Relaxed structures: NbMoS2Se2

One point defect at a time was put into NbMoS2Se2: S vacancy (site 1 of 4); S vacancy (site 3 of 4). The perfect cell has 24 atoms. Its lattice was held, and the atoms relaxed.

NbMoS2Se2 (Pm), relaxed in r2SCAN+rVV10:
{"group": "Pm", "cell": {"a": 5.752, "b": 3.315, "c": 12.703, "beta": 90.39}, "sites": [["Mo", "1a", 0.6678, 0, 0.2479], ["Mo", "1b", 0.175, 0.5, 0.2475], ["Nb", "1a", 0.3167, 0, 0.7473], ["Nb", "1b", 0.8399, 0.5, 0.7474], ["S", "1a", 0.3363, 0, 0.1279], ["S", "1a", 0.3397, 0, 0.3666], ["S", "1b", 0.1626, 0.5, 0.6245], ["S", "1b", 0.8365, 0.5, 0.1308], ["Se", "1a", 0.6582, 0, 0.615], ["Se", "1a", 0.662, 0, 0.8797], ["Se", "1b", 0.1646, 0.5, 0.8865], ["Se", "1b", 0.8408, 0.5, 0.3788]]}

A neutral S vacancy (site 1 of 4) in NbMoS2Se2 (Pm), 24-atom cell, relaxed in r2SCAN+rVV10:
23
Lattice="0 6.6302 0 -5.7523 -3.3151 -0.0188 0.0453 -3.3151 12.7028" pbc="T T T"
Se -4.81 0 1.42
Se -4.808 3.315 1.412
Se -1.945 1.658 1.517
Se -1.945 4.972 1.517
Nb -3.926 -1.66 3.192
Nb -0.91 0 3.2
Nb -3.926 1.66 3.192
Nb -0.918 3.315 3.206
S -4.803 0 4.746
S -4.805 -3.315 4.75
Se -1.954 -1.655 4.879
Se -1.954 1.655 4.879
Se -0.918 3.315 7.881
S -3.745 -1.691 8.028
Se -0.88 0 7.974
S -3.745 1.691 8.028
Mo -4.702 0 9.526
Mo -4.69 -3.315 9.556
Mo -1.881 -1.664 9.559
Mo -1.881 1.664 9.559
S -0.879 -3.315 11.021
S -3.78 -4.989 11.054
S -3.78 -1.641 11.054

A neutral S vacancy (site 1 of 4) in NbMoS2Se2 (Pm), 24-atom cell, relaxed in rVV10:
23
Lattice="0 6.7145 0 -5.8193 -3.3573 -0.0299 0.0702 -3.3573 12.7348" pbc="T T T"
Se -4.861 0 1.395
Se -4.859 3.357 1.387
Se -1.957 1.679 1.468
Se -1.957 5.035 1.468
Nb -3.944 -1.681 3.191
Nb -0.946 0 3.2
Nb -3.944 1.681 3.191
Nb -0.953 3.357 3.207
S -4.868 0 4.749
S -4.87 -3.357 4.752
Se -1.973 -1.675 4.926
Se -1.973 1.675 4.926
Se -0.899 3.357 7.88
S -3.766 -1.711 8.033
Se -0.866 0 7.975
S -3.766 1.711 8.033
Mo -4.723 -3.357 9.582
Mo -1.881 -1.685 9.59
Mo -4.732 0 9.552
Mo -1.881 1.685 9.59
S -3.806 -5.051 11.103
S -0.87 -3.357 11.072
S -3.806 -1.663 11.103

A neutral S vacancy (site 3 of 4) in NbMoS2Se2 (Pm), 24-atom cell, relaxed in r2SCAN+rVV10:
23
Lattice="0 6.6302 0 -5.7523 -3.3151 -0.0188 0.0453 -3.3151 12.7028" pbc="T T T"
Se -4.824 0.002 1.423
Se -4.824 3.313 1.423
Se -1.961 1.658 1.521
Se -1.961 4.973 1.522
Nb -3.944 -1.658 3.192
Nb -0.932 0 3.202
Nb -3.941 1.658 3.196
Nb -0.932 3.315 3.202
S -4.822 -3.317 4.751
S -4.822 0.002 4.751
Se -1.973 -1.658 4.887
Se -1.969 1.658 4.889
Se -0.876 0.012 7.899
Se -0.876 3.303 7.899
S -3.728 1.658 8.049
Mo -4.685 -3.326 9.544
Mo -4.685 0.011 9.544
Mo -1.851 -1.658 9.553
Mo -1.851 1.658 9.568
S -0.86 -3.284 11.05
S -3.757 -1.658 10.992
S -0.86 -0.031 11.05
S -3.793 -4.973 11.078

A neutral S vacancy (site 3 of 4) in NbMoS2Se2 (Pm), 24-atom cell, relaxed in rVV10:
23
Lattice="0 6.7145 0 -5.8193 -3.3573 -0.0299 0.0702 -3.3573 12.7348" pbc="T T T"
Se -4.88 0.002 1.409
Se -4.88 3.355 1.409
Se -1.977 1.679 1.476
Se -1.977 5.036 1.476
Nb -3.959 -1.679 3.197
Nb -0.978 0 3.209
Nb -3.955 1.679 3.202
Nb -0.978 3.358 3.209
S -4.892 -3.359 4.756
S -4.892 0.002 4.756
Se -1.996 -1.679 4.947
Se -1.992 1.679 4.946
Se -0.853 0.012 7.889
Se -0.853 3.345 7.889
S -3.744 1.679 8.043
Mo -4.71 -3.369 9.56
Mo -1.848 -1.679 9.574
Mo -4.71 0.011 9.56
Mo -1.848 1.679 9.589
S -3.777 -1.679 11.031
S -3.812 -5.036 11.117
S -0.847 -3.327 11.09
S -0.847 -0.03 11.09
